Relaxed structures: Mg2Zn3O5

The amount of N in Mg2Zn3O5 was varied, by putting it in place of one O atom (site 3 of 3) in cells of 20 and 10 atoms. In each cell the atoms and the lattice relaxed.

Mg2Zn3O5 (Imm2), relaxed in PBE:
{"group": "Imm2", "cell": {"a": 3.277, "b": 16.35, "c": 4.576}, "sites": [["Mg", "4d", 0, 0.3997, 0.0019], ["O", "2b", 0, 0.5, 0.7554], ["O", "4d", 0, 0.0997, 0.7462], ["O", "4d", 0, 0.3006, 0.7505], ["Zn", "2a", 0, 0, 0.0021], ["Zn", "4d", 0, 0.1998, 0.9976]]}

N substituting for O (site 3 of 3) in Mg2Zn3O5 (Imm2), 10% N, spin-polarized, relaxed in PBE:
20
Lattice="3.2781 0 -4.6457 3.2779 0 4.6455 -1.6389 -8.1143 -2.3228" pbc="T T T"
Zn 3.271 -3.243 -4.648
O 1.647 -6.476 -3.505
O 1.641 -3.232 -3.471
Zn 1.646 -4.877 -2.314
Zn 4.91 -4.872 -2.325
Mg 1.639 -1.646 -2.26
O -0.002 -4.874 -1.165
O 3.286 -1.638 -1.183
O 3.28 -4.882 -1.148
Mg 0 -6.494 -0.007
Zn 3.285 -3.238 0.009
Zn 3.318 0 0.006
Zn 6.517 0 0.003
Mg 3.278 -6.469 0.063
O 1.631 -6.479 1.137
O 1.639 0 1.146
N 4.918 0 1.112
O 1.637 -3.24 1.158
Mg 1.639 -1.62 2.316
O 3.27 -1.635 3.46

N substituting for O (site 3 of 3) in Mg2Zn3O5 (Imm2), 20% N, spin-polarized, relaxed in PBE:
10
Lattice="3.1996 0 0 0 0 -4.7812 -1.5998 8.1004 2.3906" pbc="T T T"
N 1.6 0 -3.625
O 1.6 3.248 -3.57
Mg 1.6 1.66 -2.362
Zn 1.6 4.874 -2.389
O 0 1.646 -1.21
O 0 4.853 -1.18
Zn 0 0 -0.022
Zn 0 3.227 0.002
Mg 0 6.441 0.028
O 1.6 6.454 1.18
